Relaxed structures: AlIn2Se2S2

In AlIn2Se2S2, every S atom was replaced by O or P. Each began in the structure of AlIn2Se2S2, and the atoms and the lattice relaxed within its symmetry.

AlIn2Se2S2 (C2/m), relaxed in mBEEF (VASP):
{"group": "C2/m", "cell": {"a": 12.31, "b": 3.743, "c": 6.916, "beta": 100.71}, "sites": [["Al", "2a", 0, 0, 0], ["In", "4i", 0.2477, 0, 0.7458], ["S", "4i", 0.1155, 0.5, 0.9027], ["Se", "4i", 0.1187, 0, 0.354]]}

AlIn2Se2S2 (C2/m), relaxed in HSE03 (our DFT code):
{"group": "C2/m", "cell": {"a": 12.242, "b": 3.743, "c": 6.859, "beta": 100.2}, "sites": [["Al", "2a", 0, 0, 0], ["In", "4i", 0.2494, 0.5, 0.2526], ["S", "4i", 0.1163, 0.5, 0.8989], ["Se", "4i", 0.1163, 0, 0.3594]]}

AlIn2Se2O2 (C2/m), unstable to distortion according to a learned potential, relaxed in PBEsol (our DFT code):
{"group": "C2/m", "cell": {"a": 10.383, "b": 2.85, "c": 8.519, "beta": 109.33}, "sites": [["Al", "2a", 0, 0, 0], ["In", "4i", 0.1962, 0, 0.7723], ["O", "4i", 0.1204, 0.5, 0.0006], ["Se", "4i", 0.0899, 0, 0.3338]]}

AlIn2Se2O2 (C2/m), unstable to distortion according to a learned potential, relaxed in HSE06 (our DFT code):
{"group": "C2/m", "cell": {"a": 10.456, "b": 2.829, "c": 8.932, "beta": 109.36}, "sites": [["Al", "2a", 0, 0, 0], ["In", "4i", 0.2014, 0, 0.7797], ["O", "4i", 0.1198, 0.5, 0.0054], ["Se", "4i", 0.0834, 0, 0.3219]]}

AlIn2Se2P2 (C2/m), unstable to distortion according to a learned potential, relaxed in PBEsol (our DFT code):
{"group": "C2/m", "cell": {"a": 11.757, "b": 3.765, "c": 6.853, "beta": 99.21}, "sites": [["Al", "2a", 0, 0, 0], ["In", "4i", 0.2477, 0.5, 0.2558], ["P", "4i", 0.1186, 0.5, 0.9118], ["Se", "4i", 0.1106, 0, 0.3854]]}

AlIn2Se2P2 (C2/m), unstable to distortion according to a learned potential, relaxed in mBEEF (VASP):
{"group": "C2/m", "cell": {"a": 11.869, "b": 3.826, "c": 7.02, "beta": 98.83}, "sites": [["Al", "2a", 0, 0, 0], ["In", "4i", 0.2461, 0.5, 0.2629], ["P", "4i", 0.1178, 0.5, 0.9301], ["Se", "4i", 0.1168, 0, 0.3882]]}

AlIn2Se2P2 (C2/m), unstable to distortion according to a learned potential, relaxed in HSE06 (our DFT code):
{"group": "C2/m", "cell": {"a": 11.754, "b": 3.823, "c": 6.993, "beta": 99.14}, "sites": [["Al", "2a", 0, 0, 0], ["In", "4i", 0.2464, 0.5, 0.2634], ["P", "4i", 0.1192, 0.5, 0.9269], ["Se", "4i", 0.1142, 0, 0.3881]]}

AlIn2Se2P2 (C2/m), unstable to distortion according to a learned potential, relaxed in HSE03 (our DFT code):
{"group": "C2/m", "cell": {"a": 11.774, "b": 3.825, "c": 6.989, "beta": 99.09}, "sites": [["Al", "2a", 0, 0, 0], ["In", "4i", 0.2466, 0.5, 0.2626], ["P", "4i", 0.119, 0.5, 0.9259], ["Se", "4i", 0.1141, 0, 0.3879]]}

AlIn2Se2P2 (C2/m), unstable to distortion according to a learned potential, relaxed in LDA (CP2K):
{"group": "C2/m", "cell": {"a": 11.714, "b": 3.739, "c": 6.8, "beta": 99.0}, "sites": [["Al", "2a", 0, 0, 0], ["In", "4i", 0.2473, 0.5, 0.2554], ["P", "4i", 0.1185, 0.5, 0.9113], ["Se", "4i", 0.1103, 0, 0.386]]}
